Relaxed structures: Sn3Ge7Si2

One point defect at a time was put into Sn3Ge7Si2: Ge-on-Si antisite; Sn vacancy (next to 3 Ge and 1 Sn); Sn vacancy (next to 2 Ge and 2 Sn). The perfect cell has 36 atoms. Its lattice was held, and the atoms relaxed.

Sn3Ge7Si2 (C2), relaxed in r2SCAN:
{"group": "C2", "cell": {"a": 5.845, "b": 17.644, "c": 5.845, "beta": 90.06}, "sites": [["Ge", "2a", 0, 0.3283, 0], ["Ge", "2a", 0, 0.6801, 0], ["Ge", "2a", 0, 0.9917, 0], ["Ge", "2b", 0, 0.1777, 0.5], ["Ge", "2b", 0, 0.8299, 0.5], ["Ge", "4c", 0.2399, 0.9082, 0.7609], ["Si", "4c", 0.2495, 0.2537, 0.7446], ["Sn", "2b", 0, 0.4919, 0.5], ["Sn", "4c", 0.2413, 0.0883, 0.2389]]}

Sn3Ge7Si2 (C2), relaxed in PBEsol:
{"group": "C2", "cell": {"a": 5.837, "b": 17.614, "c": 5.836, "beta": 90.07}, "sites": [["Ge", "2a", 0, 0.3281, 0], ["Ge", "2a", 0, 0.6804, 0], ["Ge", "2a", 0, 0.9918, 0], ["Ge", "2b", 0, 0.1777, 0.5], ["Ge", "2b", 0, 0.8298, 0.5], ["Ge", "4c", 0.2398, 0.9081, 0.7611], ["Si", "4c", 0.2494, 0.2537, 0.7444], ["Sn", "2b", 0, 0.4918, 0.5], ["Sn", "4c", 0.2415, 0.0884, 0.2385]]}

A neutral Ge-on-Si antisite in Sn3Ge7Si2 (C2), 36-atom cell, relaxed in r2SCAN:
36
Lattice="-5.8481 0 5.8479 2.9195 -8.8219 5.8433 2.9195 8.8219 5.8433" pbc="T T T"
Si 1.446 4.476 4.341
Sn -1.412 1.557 4.45
Ge 1.4 -1.612 4.455
Ge -0.004 -5.641 5.841
Ge 2.92 -3.029 5.844
Ge 2.894 3.153 5.813
Ge -0.004 5.793 5.844
Ge -0.003 -0.141 5.852
Ge 2.92 8.671 5.85
Ge -1.402 -1.619 7.24
Sn -4.439 1.558 7.244
Sn 1.401 1.558 7.244
Ge 1.512 7.202 7.244
Si 1.457 -4.345 7.334
Si -1.459 4.478 7.342
Ge -2.896 -5.714 8.799
Ge 2.911 -5.687 8.759
Ge -0.004 -3.001 8.768
Sn -2.929 -0.15 8.762
Sn 2.919 -0.14 8.764
Ge -0.003 3.139 8.77
Ge -2.928 5.821 8.768
Ge 2.897 5.843 8.79
Sn -0.005 8.683 8.762
Si -1.459 -4.347 10.208
Si 1.452 4.479 10.197
Ge 1.398 -1.617 10.29
Sn -1.416 1.549 10.283
Sn 4.43 1.55 10.301
Ge -1.527 7.209 10.286
Ge 0.001 -5.645 11.697
Ge -0.008 -0.145 11.689
Ge 0.011 5.814 11.667
Ge -1.409 -1.618 13.088
Sn 1.409 1.556 13.079
Ge -1.465 4.475 13.187

A neutral Ge-on-Si antisite in Sn3Ge7Si2 (C2), 36-atom cell, relaxed in PBEsol:
36
Lattice="-5.8403 0 5.8399 2.9146 -8.8069 5.8343 2.9146 8.8069 5.8343" pbc="T T T"
Si 1.442 4.469 4.333
Sn -1.412 1.556 4.445
Ge 1.398 -1.611 4.45
Ge -0.004 -5.624 5.832
Ge 2.915 -3.028 5.835
Ge -0.003 -0.14 5.844
Ge 2.889 3.154 5.803
Ge -0.005 5.779 5.835
Ge 2.915 8.656 5.842
Ge -1.4 -1.62 7.228
Sn -4.432 1.558 7.231
Sn 1.399 1.559 7.231
Ge 1.509 7.187 7.232
Si 1.455 -4.337 7.323
Si -1.457 4.471 7.332
Ge 2.905 -5.678 8.745
Sn -2.926 -0.152 8.748
Sn -0.006 8.666 8.749
Ge -2.892 -5.706 8.788
Ge -0.005 -2.998 8.755
Sn 2.914 -0.141 8.751
Ge -0.004 3.135 8.757
Ge -2.925 5.81 8.755
Ge 2.891 5.833 8.778
Si -1.458 -4.339 10.192
Si 1.448 4.472 10.181
Ge 1.394 -1.616 10.276
Sn -1.417 1.548 10.268
Sn 4.421 1.548 10.289
Ge -1.527 7.195 10.272
Ge 0.01 5.8 11.65
Ge 0.001 -5.629 11.68
Ge -0.009 -0.144 11.671
Ge -1.408 -1.618 13.067
Sn 1.408 1.555 13.056
Ge -1.463 4.467 13.17

A neutral Sn vacancy (next to 3 Ge and 1 Sn) in Sn3Ge7Si2 (C2), 36-atom cell, relaxed in r2SCAN:
35
Lattice="-5.8481 0 5.8479 2.9195 -8.8219 5.8433 2.9195 8.8219 5.8433" pbc="T T T"
Ge 1.386 -1.568 4.335
Si 1.431 4.501 4.331
Sn -1.405 1.635 4.445
Ge -0.016 -0.168 5.825
Ge 2.892 3.171 5.808
Ge -0.018 5.835 5.831
Ge 0.051 -5.695 5.893
Ge -5.483 -0.204 6.216
Ge -1.495 -1.569 7.25
Si 1.472 -4.304 7.338
Sn 1.446 1.523 7.267
Si -1.461 4.492 7.327
Ge 1.557 7.169 7.272
Sn -3.433 0.018 8.258
Ge 3.071 -5.714 8.616
Ge -0.033 3.107 8.743
Ge -2.884 -5.692 8.827
Ge -0.014 -2.937 8.783
Ge 2.891 5.738 8.79
Ge -2.909 5.853 8.782
Sn 0.004 8.657 8.779
Sn 3.068 -0.068 8.902
Sn -1.677 1.514 10.041
Si 1.476 4.355 10.219
Si -1.429 -4.326 10.251
Ge 1.399 -1.558 10.285
Ge -1.468 7.162 10.356
Sn 4.713 1.52 10.56
Ge -2.947 -2.96 11.65
Ge -0.149 -0.106 11.567
Ge 0.048 5.707 11.697
Ge -0.131 -5.702 11.868
Ge -1.418 -1.593 13.094
Sn 1.35 1.523 13.058
Si -1.458 4.413 13.195

A neutral Sn vacancy (next to 3 Ge and 1 Sn) in Sn3Ge7Si2 (C2), 36-atom cell, relaxed in PBEsol:
35
Lattice="-5.8403 0 5.8399 2.9146 -8.8069 5.8343 2.9146 8.8069 5.8343" pbc="T T T"
Ge 1.406 -1.524 4.306
Si 1.419 4.465 4.303
Sn -1.388 1.72 4.446
Ge -0.045 -0.165 5.795
Ge 2.888 3.176 5.802
Ge -0.03 5.789 5.817
Ge 0.051 -5.669 5.888
Ge -5.497 -0.184 6.197
Sn 1.43 1.515 7.245
Ge 1.541 7.146 7.247
Si 1.493 -4.312 7.333
Ge -1.508 -1.546 7.27
Si -1.481 4.455 7.315
Sn -3.458 0.122 8.204
Ge 3.166 -5.785 8.5
Ge -0.027 3.112 8.739
Ge -2.877 -5.671 8.814
Ge -0.013 -2.955 8.775
Ge 2.896 5.748 8.777
Ge -2.901 5.834 8.776
Sn 0.04 8.656 8.793
Sn 3.056 -0.076 8.882
Sn -1.664 1.504 10.042
Si 1.477 4.364 10.21
Si -1.416 -4.345 10.264
Ge 1.397 -1.572 10.271
Ge -1.469 7.163 10.341
Sn 4.692 1.523 10.532
Ge -2.95 -2.955 11.619
Ge -0.141 -0.115 11.561
Ge 0.046 5.714 11.69
Ge -0.221 -5.779 11.952
Sn 1.359 1.515 13.048
Ge -1.417 -1.609 13.076
Si -1.456 4.412 13.177

A neutral Sn vacancy (next to 2 Ge and 2 Sn) in Sn3Ge7Si2 (C2), 36-atom cell, relaxed in r2SCAN:
35
Lattice="-5.8481 0 5.8479 2.9195 -8.8219 5.8433 2.9195 8.8219 5.8433" pbc="T T T"
Ge 1.403 -1.539 4.403
Sn -1.447 1.612 4.43
Si 1.427 4.521 4.356
Ge -0.003 -5.696 5.845
Ge 2.876 -3.017 5.808
Ge -0.003 -0.086 5.845
Ge -0.003 5.864 5.845
Ge -2.883 -3.017 5.882
Ge -5.623 -0.147 6.064
Si 1.468 -4.395 7.313
Ge -1.409 -1.539 7.287
Sn 1.441 1.612 7.259
Si -1.433 4.521 7.334
Ge 1.537 7.227 7.274
Sn -4.024 1.416 7.672
Sn -0.065 8.715 8.72
Ge -2.927 -5.696 8.769
Ge 2.986 -5.713 8.754
Ge 0.004 -3.015 8.758
Sn 2.979 -0.107 8.813
Ge -0.072 3.109 8.78
Ge 2.909 5.807 8.775
Ge -2.927 5.853 8.769
Sn -1.83 1.416 9.866
Si -1.466 -4.368 10.223
Si 1.445 4.427 10.22
Ge 1.377 -1.595 10.259
Ge -1.488 7.202 10.321
Sn 4.581 1.524 10.421
Ge -0.231 -0.147 11.474
Ge -2.923 3.161 11.599
Ge -0.011 -5.661 11.782
Sn 1.252 1.524 12.955
Ge -1.447 -1.619 13.06
Si -1.469 4.454 13.158

A neutral Sn vacancy (next to 2 Ge and 2 Sn) in Sn3Ge7Si2 (C2), 36-atom cell, relaxed in PBEsol:
35
Lattice="-5.8403 0 5.8399 2.9146 -8.8069 5.8343 2.9146 8.8069 5.8343" pbc="T T T"
Ge 0.031 -2.986 2.935
Ge 1.579 -1.403 4.214
Si 1.432 4.497 4.342
Sn -1.383 1.587 4.473
Ge -0.004 -5.668 5.836
Ge 2.857 -2.985 5.756
Ge -0.004 -0.242 5.836
Ge -0.004 5.837 5.836
Ge -2.864 -2.985 5.916
Ge -5.632 -0.151 6.04
Sn 1.376 1.587 7.2
Si 1.448 -4.347 7.291
Si -1.44 4.497 7.33
Ge 1.534 7.195 7.264
Ge -1.586 -1.403 7.458
Sn -4.017 1.347 7.681
Ge 2.972 -5.692 8.714
Ge -0.039 -2.986 8.737
Sn -0.043 8.707 8.726
Ge -2.924 -5.67 8.756
Sn 2.95 -0.1 8.781
Ge -0.065 3.115 8.793
Ge -2.924 5.847 8.756
Sn -1.83 1.347 9.831
Si -1.454 -4.365 10.222
Ge 1.373 -1.612 10.242
Si 1.459 4.46 10.216
Ge -1.479 7.176 10.311
Sn 4.561 1.526 10.394
Ge -0.215 -0.151 11.472
Ge -2.911 3.126 11.569
Ge -0.022 -5.681 11.778
Sn 1.26 1.526 12.947
Ge -1.455 -1.631 13.036
Si -1.479 4.442 13.125
